Relaxed structures: Al2O3

Films of Al2O3 with (11-20) faces were cut to different thicknesses. Each has the bulk's composition, and bare surfaces. The in-plane lattice was held at the bulk's, and all atoms relaxed.

The (11-20) surface of Al2O3 (R-3), 4.8 Å film, relaxed in PBEsol (VASP):
20
Lattice="7.1415 -0.0003 0 -0.6457 5.2335 0 0 0 17.2758" pbc="T T F"
O -0.297 3.943 6.584
O 2.631 0.657 6.739
O 4.725 2.681 6.81
Al 6.475 2.392 7.44
Al 5.243 4.396 7.44
Al 3.2 2.074 7.519
Al 1.116 4.622 7.46
O 6.673 0.743 7.942
O 1.621 2.908 7.953
O 3.725 4.497 8.366
O 6.019 3.353 8.91
O 3.716 1.873 9.334
O 0.981 4.942 9.323
Al 3.914 0.224 9.836
Al 0.048 0.542 9.756
Al 1.486 3.228 9.816
Al 4.5 3.454 9.836
O 0.617 1.96 10.537
O 5.018 5.169 10.466
O 2.899 3.907 10.692

The (11-20) surface of Al2O3 (R-3), 7.2 Å film, relaxed in PBEsol (VASP):
30
Lattice="7.1415 -0.0003 0 -0.6457 5.2335 0 0 0 19.6839" pbc="T T F"
O 2.809 0.944 6.505
O -0.121 4.178 6.721
O 5.044 2.761 6.838
Al 1.484 0.279 7.37
Al 3.386 2.331 7.405
Al 5.275 4.461 7.43
Al -0.303 2.608 7.645
O 6.681 0.812 8.003
O 1.495 2.491 8.082
O 3.694 4.237 8.343
O 3.789 1.718 9.116
O 6.119 3.581 9.067
O 1.775 0.102 9.173
Al 0 0 9.842
Al 3.571 0 9.842
Al 1.97 2.014 9.785
Al 4.526 3.219 9.899
O 4.721 5.131 10.511
O 0.376 1.652 10.617
O 2.707 3.515 10.567
O 2.801 0.996 11.341
O 5 2.743 11.602
O -0.185 4.422 11.68
Al 6.799 2.625 12.039
Al 1.221 0.772 12.254
Al 3.11 2.903 12.278
Al 5.012 4.954 12.314
O 1.452 2.472 12.846
O 6.617 1.056 12.963
O 3.687 4.289 13.179

The (11-20) surface of Al2O3 (R-3), 9.6 Å film, relaxed in PBEsol (VASP):
40
Lattice="7.1415 -0.0003 0 -0.6457 5.2335 0 0 0 22.092" pbc="T T F"
O 2.758 0.947 6.498
O -0.135 4.141 6.681
O 5.012 2.742 6.832
Al 1.477 0.214 7.362
Al 3.355 2.315 7.408
Al 5.277 4.438 7.426
Al -0.301 2.586 7.625
O 6.712 0.793 7.984
O 1.492 2.546 8.107
O 3.692 4.241 8.349
O 6.117 3.574 9.024
O 3.787 1.707 9.115
O 1.79 0.123 9.169
Al 1.932 2.029 9.792
Al 4.527 3.217 9.849
Al 2.941 5.224 9.85
Al -0.614 5.219 9.858
O 4.736 5.098 10.521
O 2.723 3.484 10.604
O 0.407 1.629 10.732
O 2.841 0.988 11.36
O -0.121 4.366 11.488
O 5.008 2.752 11.571
Al 3.216 2.631 12.233
Al 6.802 2.626 12.242
Al 5.217 4.633 12.243
Al 1.316 0.587 12.3
O 1.458 2.494 12.923
O 6.603 0.909 12.977
O 3.627 4.276 13.068
O 6.051 3.609 13.743
O 1.756 0.07 13.985
O 3.678 1.823 14.108
Al 3.548 0.031 14.467
Al 7.034 0.301 14.684
Al 1.771 2.403 14.73
Al 4.467 3.412 14.666
O 4.732 5.108 15.26
O 2.737 3.71 15.411
O 0.49 1.669 15.594
